Computed properties of CrMnTe2 (Pnnm)

The starting structure is that of CrTe (Pnma), with 1/2 of the Cr replaced by Mn in one ordered arrangement.

We optimised the atoms and lattice with plane-wave LDA in GPAW, keeping the symmetry. For comparison we relaxed it with the machine-learned potential PET-OMat-S.

Computing times, on virtual CPUs of a shared server
Method | k-points | One run
LDA (GPAW) | 10×7×6 | 4.2 min on 8 CPUs
PET-OMat-S | n/a | under 1 s on 1 CPU
One run is the wall time to compute the 8-atom cell from scratch, at fixed geometry with those k-points, plus any analysis of its bands, orbitals and charges, which differs between methods.

The density of states is a broadened average over interpolated bands, and can be 20% or more from the value at the Fermi level itself. The formation energy's elemental references include antiferromagnetic fcc Mn. Bulk CrMnTe2 was computed with one antiparallel order, which can lower its symmetry. At its relaxed geometry under LDA, the parallel order ends about 60 meV per magnetic atom higher, and no other order was tried.

data_CrMnTe2
_symmetry_space_group_name_H-M 'Pnnm'
_symmetry_Int_Tables_number 58
_cell_length_a 5.904
_cell_length_b 6.667
_cell_length_c 3.846
_cell_angle_alpha 90
_cell_angle_beta 90
_cell_angle_gamma 90
loop_
_atom_site_label
_atom_site_fract_x
_atom_site_fract_y
_atom_site_fract_z
Cr1 0 0 0
Mn1 0.5 0 0
Te1 0.2505 0.6667 0

At 0 K, PET-OMat-S finds no imaginary vibration in a supercell of 32 atoms. In LDA it is unstable against its elements.

Property | Method and value
Formation energy (eV/atom) | LDA gives 0.134, PET-OMat-S gives −0.093
Volume per atom (Å³) | LDA gives 18.92, PET-OMat-S gives 23.30
Bulk modulus (GPa) | PET-OMat-S gives 42
Density of states at E_F (states/eV per atom) | LDA gives 0.82

It has no band gap in LDA, and the states at the Fermi level are mainly Cr d and Mn d.